Relaxed structures: Bi2Sb2STe5

One point defect at a time was put into Bi2Sb2STe5: Sb vacancy (site 2 of 2); S-on-Sb antisite (site 2 of 2); Sb-on-Te antisite (site 5 of 5). The perfect cell has 30 atoms. Its lattice was held, and the atoms relaxed.

Bi2Sb2STe5 (Cm), relaxed in r2SCAN+D3(BJ) (VASP):
{"group": "Cm", "cell": {"a": 7.406, "b": 4.276, "c": 20.454, "beta": 96.93}, "sites": [["Bi", "2a", 0.1974, 0.5, 0.0928], ["Bi", "2a", 0.2043, 0, 0.6117], ["S", "2a", 0.3919, 0.5, 0.675], ["Sb", "2a", 0.2971, 0, 0.8921], ["Sb", "2a", 0.3038, 0.5, 0.4107], ["Te", "2a", 0.0033, 0.5, 0.5094], ["Te", "2a", 0.1028, 0.5, 0.8096], ["Te", "2a", 0.1089, 0, 0.327], ["Te", "2a", 0.3936, 0, 0.1808], ["Te", "2a", 0.4968, 0.5, 0.9909]]}

Bi2Sb2STe5 (Cm), relaxed in rev-vdW-DF2 (VASP):
{"group": "Cm", "cell": {"a": 7.462, "b": 4.308, "c": 20.104, "beta": 97.11}, "sites": [["Bi", "2a", 0.198, 0.5, 0.0948], ["Bi", "2a", 0.2053, 0, 0.6138], ["S", "2a", 0.3936, 0.5, 0.6794], ["Sb", "2a", 0.2959, 0, 0.8896], ["Sb", "2a", 0.3034, 0.5, 0.4086], ["Te", "2a", 0.0036, 0.5, 0.5099], ["Te", "2a", 0.1007, 0.5, 0.8046], ["Te", "2a", 0.1074, 0, 0.3223], ["Te", "2a", 0.3953, 0, 0.1857], ["Te", "2a", 0.4968, 0.5, 0.9912]]}

A neutral Sb vacancy (site 2 of 2) in Bi2Sb2STe5 (Cm), 30-atom cell, relaxed in r2SCAN+D3(BJ) (VASP):
29
Lattice="0 -7.4062 0 -6.4139 3.7031 0 2.138 -1.2344 -20.3047" pbc="T T T"
Te 0.008 -4.93 -20.108
Te -2.14 -1.245 -20.108
Te -4.276 2.469 -20.108
Sb -2.135 -3.704 -18.064
Sb -4.273 -0.002 -18.064
Sb 0.005 -0.003 -18.077
Te -4.275 -2.481 -16.376
Te 0.011 -2.463 -16.376
Te -2.139 1.235 -16.376
S 0.002 -4.905 -13.766
S -2.165 -1.252 -13.766
S -4.194 2.422 -13.628
Bi -2.081 -3.654 -12.359
Bi -4.291 -0.074 -12.359
Bi -0.061 0.035 -12.391
Te -2.123 1.226 -10.366
Te -4.296 -2.545 -10.329
Te 0.056 -2.413 -10.329
Sb -0.024 -4.912 -8.309
Sb -2.172 -1.227 -8.309
Te -0.115 0.066 -6.774
Te -2.07 -3.642 -6.748
Te -4.295 -0.09 -6.748
Te -4.278 -2.48 -3.71
Te 0.009 -2.461 -3.71
Te -2.143 1.238 -3.735
Bi -0.001 -4.937 -1.913
Bi -2.139 -1.234 -1.913
Bi -4.268 2.464 -1.919

A neutral Sb vacancy (site 2 of 2) in Bi2Sb2STe5 (Cm), 30-atom cell, relaxed in rev-vdW-DF2 (VASP):
29
Lattice="0 -7.4621 0 -6.4624 3.731 0 2.1541 -1.2437 -19.9499" pbc="T T T"
Te -0.012 -4.973 -19.822
Te -2.161 -1.234 -19.822
Te -4.302 2.484 -19.819
Sb -2.159 -3.723 -17.708
Sb -4.318 0 -17.708
Sb 0.003 -0.002 -17.733
Te -4.31 -2.492 -16.001
Te 0.003 -2.484 -16.001
Te -2.155 1.244 -16
S 0.014 -4.962 -13.577
S -2.158 -1.262 -13.577
S -4.289 2.476 -13.51
Bi -0.038 0.022 -12.158
Bi -2.103 -3.699 -12.148
Bi -4.31 -0.061 -12.148
Te -4.305 -2.545 -10.121
Te 0.052 -2.462 -10.121
Te -2.162 1.248 -10.126
Sb -0.002 -4.977 -8.036
Sb -2.153 -1.24 -8.036
Te -2.161 -3.741 -6.462
Te -4.303 0.011 -6.462
Te 0.009 -0.005 -6.46
Te -2.146 1.239 -3.855
Te -0.042 -2.499 -3.829
Te -4.319 -2.445 -3.829
Bi -4.317 2.492 -2.069
Bi -0.009 -4.97 -1.944
Bi -2.163 -1.238 -1.944

A neutral S-on-Sb antisite (site 2 of 2) in Bi2Sb2STe5 (Cm), 30-atom cell, spin-polarized, relaxed in r2SCAN+D3(BJ) (VASP):
30
Lattice="0 -7.4062 0 -6.4139 3.7031 0 2.138 -1.2344 -20.3047" pbc="T T T"
Te 0.01 -4.943 -20.17
Te -2.128 -1.241 -20.17
Te -4.263 2.461 -20.171
Sb 0.01 -0.006 -18.157
Sb -2.127 -3.706 -18.149
Sb -4.268 -0.008 -18.149
Te -4.265 -2.476 -16.468
Te 0.012 -2.475 -16.468
Te -2.129 1.229 -16.473
S -0.013 -4.936 -13.735
S -2.146 -1.224 -13.735
S -4.28 2.471 -13.649
Bi -2.114 -3.683 -12.408
Bi -4.281 -0.031 -12.408
Bi -0.064 0.037 -12.419
Te -2.175 1.256 -10.357
Te -4.283 -2.49 -10.33
Te 0.015 -2.453 -10.33
Sb -0.009 -4.913 -8.52
Sb -2.164 -1.239 -8.52
S -4.316 2.492 -7.301
Te -2.071 -3.614 -6.64
Te -4.32 -0.103 -6.64
Te -0.005 0.003 -6.626
Te -4.265 -2.476 -3.732
Te 0.012 -2.474 -3.732
Te -2.129 1.229 -3.747
Bi 0.01 -4.944 -1.944
Bi -2.127 -1.239 -1.944
Bi -4.265 2.462 -1.938

A neutral S-on-Sb antisite (site 2 of 2) in Bi2Sb2STe5 (Cm), 30-atom cell, spin-polarized, relaxed in rev-vdW-DF2 (VASP):
30
Lattice="0 -7.4621 0 -6.4624 3.731 0 2.1541 -1.2437 -19.9499" pbc="T T T"
Te 0.003 -4.982 -19.833
Te -2.147 -1.243 -19.833
Te -4.295 2.48 -19.834
Sb -2.146 -3.729 -17.771
Sb -4.305 -0.008 -17.771
Sb 0.008 -0.005 -17.782
Te -4.298 -2.494 -16.07
Te 0.011 -2.493 -16.07
Te -2.147 1.24 -16.076
S -0.005 -4.97 -13.58
S -2.161 -1.242 -13.58
S -4.312 2.49 -13.51
Bi -2.125 -3.708 -12.221
Bi -4.313 -0.037 -12.221
Bi -0.054 0.031 -12.225
Te -2.198 1.269 -10.162
Te -4.313 -2.527 -10.15
Te 0.032 -2.463 -10.15
Sb -0.005 -4.96 -8.305
Sb -2.17 -1.247 -8.305
S -4.345 2.508 -7.226
Te -2.099 -3.674 -6.428
Te -4.33 -0.076 -6.428
Te -0.015 0.008 -6.418
Te -4.304 -2.478 -3.782
Te -0.006 -2.496 -3.782
Te -2.139 1.235 -3.794
Bi 0.005 -4.978 -1.952
Bi -2.149 -1.246 -1.952
Bi -4.303 2.484 -1.959

A neutral Sb-on-Te antisite (site 5 of 5) in Bi2Sb2STe5 (Cm), 30-atom cell, spin-polarized, relaxed in r2SCAN+D3(BJ) (VASP):
30
Lattice="0 -7.4062 0 -6.4139 3.7031 0 2.138 -1.2344 -20.3047" pbc="T T T"
Te 0.005 -4.932 -20.141
Te -2.126 -1.241 -20.141
Te -4.278 2.462 -20.141
Sb -2.057 -3.667 -18.054
Sb 0.009 -0.089 -18.054
Sb -4.34 0.037 -18.052
Te -4.266 -2.473 -16.446
Te -2.13 1.228 -16.446
Sb 0.009 -2.474 -16.33
S -0.005 -4.921 -13.735
S -2.132 -1.238 -13.737
S -4.293 2.465 -13.735
Bi -2.143 -3.696 -12.427
Bi -4.289 0.007 -12.428
Bi -0.009 0.001 -12.427
Te -4.279 -2.466 -10.355
Te -0.003 -2.467 -10.365
Te -2.142 1.235 -10.355
Sb -4.279 -4.932 -8.331
Sb -0.006 -4.938 -8.331
Sb -2.146 -1.23 -8.325
Te 0.001 -7.403 -6.63
Te -2.14 -3.706 -6.63
Te -4.279 0.002 -6.633
Te -4.269 -2.465 -3.7
Te -0.006 -2.465 -3.706
Te -2.137 1.226 -3.7
Bi 0.001 -4.939 -1.923
Bi -4.274 2.468 -1.923
Bi -2.136 -1.236 -1.825

A neutral Sb-on-Te antisite (site 5 of 5) in Bi2Sb2STe5 (Cm), 30-atom cell, spin-polarized, relaxed in rev-vdW-DF2 (VASP):
30
Lattice="0 -7.4621 0 -6.4624 3.731 0 2.1541 -1.2437 -19.9499" pbc="T T T"
Te 0.007 -4.975 -19.803
Te -2.145 -1.249 -19.798
Te -4.305 2.482 -19.803
Sb -2.075 -3.699 -17.676
Sb 0.011 -0.084 -17.676
Sb -4.366 0.033 -17.67
Te -4.295 -2.492 -16.056
Te -2.143 1.235 -16.056
Sb 0.008 -2.492 -15.918
S -0.008 -4.943 -13.601
S -2.136 -1.254 -13.606
S -4.34 2.478 -13.601
Bi -2.164 -3.723 -12.257
Bi -4.322 0.008 -12.26
Bi -0.012 0.004 -12.257
Te -4.31 -2.483 -10.191
Te -0.003 -2.486 -10.209
Te -2.159 1.243 -10.191
Sb -4.311 -4.968 -8.143
Sb -0.008 -4.976 -8.143
Sb -2.162 -1.239 -8.133
Te 0.005 -7.459 -6.418
Te -2.154 -3.737 -6.418
Te -4.313 0.003 -6.423
Te -4.302 -2.483 -3.732
Te -0.007 -2.483 -3.74
Te -2.155 1.237 -3.732
Bi -4.306 -4.974 -1.915
Bi 0.001 -4.978 -1.915
Bi -2.153 -1.245 -1.832
